Relaxed structures: Ba3SnO

Biaxial strain was applied to Ba3SnO in the (110) plane. Positive strain is tensile. The atoms and the rest of the lattice relaxed, so that the only stress is the imposed one.

Ba3SnO (Pm-3m), relaxed in r2SCAN (our DFT code):
{"group": "Pm-3m", "cell": {"a": 5.467}, "sites": [["Ba", "3c", 0, 0.5, 0.5], ["O", "1b", 0.5, 0.5, 0.5], ["Sn", "1a", 0, 0, 0]]}

Ba3SnO (Pm-3m), relaxed in PBEsol (our DFT code):
{"group": "Pm-3m", "cell": {"a": 5.389}, "sites": [["Ba", "3c", 0, 0.5, 0.5], ["O", "1b", 0.5, 0.5, 0.5], ["Sn", "1a", 0, 0, 0]]}

Ba3SnO (Pm-3m), relaxed in LDA (VASP):
{"group": "Pm-3m", "cell": {"a": 5.329}, "sites": [["Ba", "3c", 0, 0.5, 0.5], ["O", "1b", 0.5, 0.5, 0.5], ["Sn", "1a", 0, 0, 0]]}

Ba3SnO (Pm-3m), relaxed in mBEEF (VASP):
{"group": "Pm-3m", "cell": {"a": 5.479}, "sites": [["Ba", "3c", 0, 0.5, 0.5], ["O", "1b", 0.5, 0.5, 0.5], ["Sn", "1a", 0, 0, 0]]}

Ba3SnO (Pm-3m), relaxed in rSCAN (VASP):
{"group": "Pm-3m", "cell": {"a": 5.464}, "sites": [["Ba", "3c", 0, 0.5, 0.5], ["O", "1b", 0.5, 0.5, 0.5], ["Sn", "1a", 0, 0, 0]]}

Ba3SnO (Pm-3m), relaxed in PBE0-1/3 (our DFT code):
{"group": "Pm-3m", "cell": {"a": 5.466}, "sites": [["Ba", "3c", 0, 0.5, 0.5], ["O", "1b", 0.5, 0.5, 0.5], ["Sn", "1a", 0, 0, 0]]}

Ba3SnO (Pm-3m), +1.2% biaxial strain in the (110) plane, relaxed in r2SCAN (our DFT code):
{"group": "Cmmm", "cell": {"a": 7.679, "b": 7.824, "c": 5.533}, "sites": [["Ba", "2b", 0, 0.5, 0], ["Ba", "4f", 0.25, 0.25, 0.5], ["O", "2c", 0, 0.5, 0.5], ["Sn", "2a", 0, 0, 0]]}

Ba3SnO (Pm-3m), +1.2% biaxial strain in the (110) plane, relaxed in PBEsol (our DFT code):
{"group": "Cmmm", "cell": {"a": 7.565, "b": 7.713, "c": 5.454}, "sites": [["Ba", "2b", 0, 0.5, 0], ["Ba", "4f", 0.25, 0.25, 0.5], ["O", "2c", 0, 0.5, 0.5], ["Sn", "2a", 0, 0, 0]]}

Ba3SnO (Pm-3m), +1.2% biaxial strain in the (110) plane, relaxed in LDA (VASP):
{"group": "Cmmm", "cell": {"a": 7.478, "b": 7.627, "c": 5.393}, "sites": [["Ba", "2b", 0, 0.5, 0], ["Ba", "4f", 0.25, 0.25, 0.5], ["O", "2c", 0, 0.5, 0.5], ["Sn", "2a", 0, 0, 0]]}

Ba3SnO (Pm-3m), +1.2% biaxial strain in the (110) plane, relaxed in mBEEF (VASP):
{"group": "Cmmm", "cell": {"a": 7.695, "b": 7.843, "c": 5.546}, "sites": [["Ba", "2b", 0, 0.5, 0], ["Ba", "4f", 0.25, 0.25, 0.5], ["O", "2c", 0, 0.5, 0.5], ["Sn", "2a", 0, 0, 0]]}

Ba3SnO (Pm-3m), +1.2% biaxial strain in the (110) plane, relaxed in rSCAN (VASP):
{"group": "Cmmm", "cell": {"a": 7.675, "b": 7.82, "c": 5.53}, "sites": [["Ba", "2b", 0, 0.5, 0], ["Ba", "4f", 0.25, 0.25, 0.5], ["O", "2c", 0, 0.5, 0.5], ["Sn", "2a", 0, 0, 0]]}

Ba3SnO (Pm-3m), +1.2% biaxial strain in the (110) plane, relaxed in PBE0-1/3 (our DFT code):
{"group": "Cmmm", "cell": {"a": 7.694, "b": 7.823, "c": 5.531}, "sites": [["Ba", "2b", 0, 0.5, 0], ["Ba", "4f", 0.25, 0.25, 0.5], ["O", "2c", 0, 0.5, 0.5], ["Sn", "2a", 0, 0, 0]]}

Ba3SnO (Pm-3m), +2.4% biaxial strain in the (110) plane, relaxed in r2SCAN (our DFT code):
{"group": "Cmmm", "cell": {"a": 7.636, "b": 7.917, "c": 5.598}, "sites": [["Ba", "2b", 0, 0.5, 0], ["Ba", "4f", 0.25, 0.25, 0.5], ["O", "2c", 0, 0.5, 0.5], ["Sn", "2a", 0, 0, 0]]}

Ba3SnO (Pm-3m), +2.4% biaxial strain in the (110) plane, relaxed in PBEsol (our DFT code):
{"group": "Cmmm", "cell": {"a": 7.52, "b": 7.804, "c": 5.518}, "sites": [["Ba", "2b", 0, 0.5, 0], ["Ba", "4f", 0.25, 0.25, 0.5], ["O", "2c", 0, 0.5, 0.5], ["Sn", "2a", 0, 0, 0]]}

Ba3SnO (Pm-3m), +2.4% biaxial strain in the (110) plane, relaxed in LDA (VASP):
{"group": "Cmmm", "cell": {"a": 7.431, "b": 7.717, "c": 5.457}, "sites": [["Ba", "2b", 0, 0.5, 0], ["Ba", "4f", 0.25, 0.25, 0.5], ["O", "2c", 0, 0.5, 0.5], ["Sn", "2a", 0, 0, 0]]}

Ba3SnO (Pm-3m), +2.4% biaxial strain in the (110) plane, relaxed in mBEEF (VASP):
{"group": "Cmmm", "cell": {"a": 7.653, "b": 7.936, "c": 5.612}, "sites": [["Ba", "2b", 0, 0.5, 0], ["Ba", "4f", 0.25, 0.25, 0.5], ["O", "2c", 0, 0.5, 0.5], ["Sn", "2a", 0, 0, 0]]}

Ba3SnO (Pm-3m), +2.4% biaxial strain in the (110) plane, relaxed in rSCAN (VASP):
{"group": "Cmmm", "cell": {"a": 7.631, "b": 7.913, "c": 5.595}, "sites": [["Ba", "2b", 0, 0.5, 0], ["Ba", "4f", 0.25, 0.25, 0.5], ["O", "2c", 0, 0.5, 0.5], ["Sn", "2a", 0, 0, 0]]}

Ba3SnO (Pm-3m), +2.4% biaxial strain in the (110) plane, relaxed in PBE0-1/3 (our DFT code):
{"group": "Cmmm", "cell": {"a": 7.653, "b": 7.915, "c": 5.597}, "sites": [["Ba", "2b", 0, 0.5, 0], ["Ba", "4f", 0.25, 0.25, 0.5], ["O", "2c", 0, 0.5, 0.5], ["Sn", "2a", 0, 0, 0]]}

Ba3SnO (Pm-3m), +3.6% biaxial strain in the (110) plane, relaxed in r2SCAN (our DFT code):
{"group": "Cmmm", "cell": {"a": 7.598, "b": 8.01, "c": 5.664}, "sites": [["Ba", "2b", 0, 0.5, 0], ["Ba", "4f", 0.25, 0.25, 0.5], ["O", "2c", 0, 0.5, 0.5], ["Sn", "2a", 0, 0, 0]]}

Ba3SnO (Pm-3m), +3.6% biaxial strain in the (110) plane, relaxed in PBEsol (our DFT code):
{"group": "Cmmm", "cell": {"a": 7.479, "b": 7.895, "c": 5.583}, "sites": [["Ba", "2b", 0, 0.5, 0], ["Ba", "4f", 0.25, 0.25, 0.5], ["O", "2c", 0, 0.5, 0.5], ["Sn", "2a", 0, 0, 0]]}

Ba3SnO (Pm-3m), +3.6% biaxial strain in the (110) plane, relaxed in LDA (VASP):
{"group": "Cmmm", "cell": {"a": 7.388, "b": 7.807, "c": 5.521}, "sites": [["Ba", "2b", 0, 0.5, 0], ["Ba", "4f", 0.25, 0.25, 0.5], ["O", "2c", 0, 0.5, 0.5], ["Sn", "2a", 0, 0, 0]]}

Ba3SnO (Pm-3m), +3.6% biaxial strain in the (110) plane, relaxed in mBEEF (VASP):
{"group": "Cmmm", "cell": {"a": 7.615, "b": 8.029, "c": 5.678}, "sites": [["Ba", "2b", 0, 0.5, 0], ["Ba", "4f", 0.25, 0.25, 0.5], ["O", "2c", 0, 0.5, 0.5], ["Sn", "2a", 0, 0, 0]]}

Ba3SnO (Pm-3m), +3.6% biaxial strain in the (110) plane, relaxed in rSCAN (VASP):
{"group": "Cmmm", "cell": {"a": 7.592, "b": 8.006, "c": 5.661}, "sites": [["Ba", "2b", 0, 0.5, 0], ["Ba", "4f", 0.25, 0.25, 0.5], ["O", "2c", 0, 0.5, 0.5], ["Sn", "2a", 0, 0, 0]]}

Ba3SnO (Pm-3m), +3.6% biaxial strain in the (110) plane, relaxed in PBE0-1/3 (our DFT code):
{"group": "Cmmm", "cell": {"a": 7.616, "b": 8.008, "c": 5.663}, "sites": [["Ba", "2b", 0, 0.5, 0], ["Ba", "4f", 0.25, 0.25, 0.5], ["O", "2c", 0, 0.5, 0.5], ["Sn", "2a", 0, 0, 0]]}

Ba3SnO (Pm-3m), +3.6% biaxial strain in the (110) plane, other dimensions held, relaxed in r2SCAN (our DFT code):
{"group": "Cmmm", "cell": {"a": 7.732, "b": 8.01, "c": 5.664}, "sites": [["Ba", "2b", 0, 0.5, 0], ["Ba", "4f", 0.25, 0.25, 0.5], ["O", "2c", 0, 0.5, 0.5], ["Sn", "2a", 0, 0, 0]]}

Ba3SnO (Pm-3m), +3.6% biaxial strain in the (110) plane, other dimensions held, relaxed in PBEsol (our DFT code):
{"group": "Cmmm", "cell": {"a": 7.621, "b": 7.895, "c": 5.583}, "sites": [["Ba", "2b", 0, 0.5, 0], ["Ba", "4f", 0.25, 0.25, 0.5], ["O", "2c", 0, 0.5, 0.5], ["Sn", "2a", 0, 0, 0]]}

Ba3SnO (Pm-3m), +3.6% biaxial strain in the (110) plane, other dimensions held, relaxed in LDA (VASP):
{"group": "Cmmm", "cell": {"a": 7.536, "b": 7.807, "c": 5.521}, "sites": [["Ba", "2b", 0, 0.5, 0], ["Ba", "4f", 0.25, 0.25, 0.5], ["O", "2c", 0, 0.5, 0.5], ["Sn", "2a", 0, 0, 0]]}

Ba3SnO (Pm-3m), +3.6% biaxial strain in the (110) plane, other dimensions held, relaxed in mBEEF (VASP):
{"group": "Cmmm", "cell": {"a": 7.75, "b": 8.029, "c": 5.678}, "sites": [["Ba", "2b", 0, 0.5, 0], ["Ba", "4f", 0.25, 0.25, 0.5], ["O", "2c", 0, 0.5, 0.5], ["Sn", "2a", 0, 0, 0]]}

Ba3SnO (Pm-3m), +3.6% biaxial strain in the (110) plane, other dimensions held, relaxed in rSCAN (VASP):
{"group": "Cmmm", "cell": {"a": 7.728, "b": 8.006, "c": 5.661}, "sites": [["Ba", "2b", 0, 0.5, 0], ["Ba", "4f", 0.25, 0.25, 0.5], ["O", "2c", 0, 0.5, 0.5], ["Sn", "2a", 0, 0, 0]]}

Ba3SnO (Pm-3m), +3.6% biaxial strain in the (110) plane, other dimensions held, relaxed in PBE0-1/3 (our DFT code):
{"group": "Cmmm", "cell": {"a": 7.73, "b": 8.008, "c": 5.663}, "sites": [["Ba", "2b", 0, 0.5, 0], ["Ba", "4f", 0.25, 0.25, 0.5], ["O", "2c", 0, 0.5, 0.5], ["Sn", "2a", 0, 0, 0]]}
